Crystal record: Ca3LaY4C16 (I4mm)

Ca3LaY4C16 was modelled from YC2 (I4/mmm) by making a 2 + 2 superlattice of Y and La (001) planes, then replacing 75% of the La by Ca in an ordered pattern.

How was it computed?
We optimised the atoms and lattice with plane-wave r2SCAN in VASP, keeping the symmetry. For comparison we relaxed it with PBEsol (VASP) and the machine-learned potential PET-OMAD-S.

Computing times, on virtual CPUs of a shared Intel Xeon server
Method | k-points | One run
r2SCAN (VASP) | 6×6×6 | 4.1 min on 16 CPUs
PBEsol (VASP) | 6×6×6 | 2.7 min on 8 CPUs
PET-OMAD-S | n/a | under 1 s on 1 CPU
One run is the wall time to compute the 24-atom cell from scratch, at fixed geometry with those k-points, plus any analysis of its bands, orbitals and charges, which differs between methods.

The formation energy's elemental references include diamond-cubic C. The density of states is a broadened average over interpolated bands, and can be 20% or more from the value at the Fermi level itself.

Where are the atoms?
data_Ca3LaY4C16
_symmetry_space_group_name_H-M 'I4mm'
_symmetry_Int_Tables_number 107
_cell_length_a 5.33
_cell_length_b 5.33
_cell_length_c 25.26
_cell_angle_alpha 90
_cell_angle_beta 90
_cell_angle_gamma 90
loop_
_atom_site_label
_atom_site_fract_x
_atom_site_fract_y
_atom_site_fract_z
C1 0 0.5 0.1023
C2 0 0.5 0.3474
C3 0 0 0.2253
C4 0 0 0.7288
C5 0 0 0.4703
C6 0 0 0.9735
C7 0 0 0.0233
C8 0 0 0.5203
C9 0 0 0.2764
C10 0 0 0.7801
C11 0 0.5 0.1528
C12 0 0.5 0.3985
Ca1 0 0.5 0.4998
Y1 0 0.5 0.2508
Ca2 0 0 0.1246
La1 0 0 0.626
Y2 0 0 0.3729
Y3 0 0 0.8754

What does the calculation predict?
Method | Formation energy (eV/atom) | Volume per atom (Å³) | Bulk modulus (GPa) | Density of states within 0.4 eV of E_F (states/eV per atom)
r2SCAN | −0.339 | 14.95 | n/a | 0.20
PBEsol | −0.091 | 14.43 | n/a | 0.21
PET-OMAD-S | −0.058 | 14.45 | 93 | n/a

It has no band gap in r2SCAN, and the states at the Fermi level are mainly Y d and C p.

What is known of its stability?
At 0 K, PET-OMAD-S finds no imaginary vibration at the zone centre.